Relaxed structures: Mn3Co3Pt2

A uniaxial stress strained Mn3Co3Pt2 along [110]. Positive strain is tensile. The atoms and the rest of the lattice relaxed, so that the only stress is the imposed one.

Mn3Co3Pt2 (P4mm), -2.4% uniaxial strain along [110], spin-polarized, not the ground state, relaxed in PBE:
{"group": "Cmm2", "cell": {"a": 5.231, "b": 5.343, "c": 7.565}, "sites": [["Co", "2b", 0, 0.5, 0.5234], ["Co", "4c", 0.25, 0.25, 0.7394], ["Mn", "2b", 0, 0.5, 0.9791], ["Mn", "4c", 0.25, 0.25, 0.2577], ["Pt", "2a", 0, 0, 0.5065], ["Pt", "2a", 0, 0, 0.9968]]}

Mn3Co3Pt2 (P4mm), -1.2% uniaxial strain along [110], spin-polarized, not the ground state, relaxed in PBE:
{"group": "Cmm2", "cell": {"a": 5.296, "b": 5.35, "c": 7.507}, "sites": [["Co", "2b", 0, 0.5, 0.5235], ["Co", "4c", 0.25, 0.25, 0.7394], ["Mn", "2b", 0, 0.5, 0.9783], ["Mn", "4c", 0.25, 0.25, 0.2578], ["Pt", "2a", 0, 0, 0.507], ["Pt", "2a", 0, 0, 0.9969]]}

Mn3Co3Pt2 (P4mm), +1.2% uniaxial strain along [110], spin-polarized, not the ground state, relaxed in PBE:
{"group": "Cmm2", "cell": {"a": 5.374, "b": 5.424, "c": 7.368}, "sites": [["Co", "2b", 0, 0.5, 0.4765], ["Co", "4c", 0.25, 0.25, 0.2601], ["Mn", "2b", 0, 0.5, 0.0237], ["Mn", "4c", 0.25, 0.25, 0.7422], ["Pt", "2a", 0, 0, 0.0031], ["Pt", "2a", 0, 0, 0.492]]}

Mn3Co3Pt2 (P4mm), +2.4% uniaxial strain along [110], spin-polarized, not the ground state, relaxed in PBE:
{"group": "Cmm2", "cell": {"a": 5.393, "b": 5.489, "c": 7.284}, "sites": [["Co", "2b", 0, 0.5, 0.4768], ["Co", "4c", 0.25, 0.25, 0.2597], ["Mn", "2b", 0, 0.5, 0.0249], ["Mn", "4c", 0.25, 0.25, 0.7421], ["Pt", "2a", 0, 0, 0.0032], ["Pt", "2a", 0, 0, 0.4915]]}

Mn3Co3Pt2 (P4mm), +2.4% uniaxial strain along [110], other dimensions held, spin-polarized, not the ground state, relaxed in PBE:
{"group": "Cmm2", "cell": {"a": 5.36, "b": 5.489, "c": 7.443}, "sites": [["Co", "2b", 0, 0.5, 0.4755], ["Co", "4c", 0.25, 0.25, 0.2611], ["Mn", "2b", 0, 0.5, 0.0246], ["Mn", "4c", 0.25, 0.25, 0.7415], ["Pt", "2a", 0, 0, 0.0031], ["Pt", "2a", 0, 0, 0.4916]]}
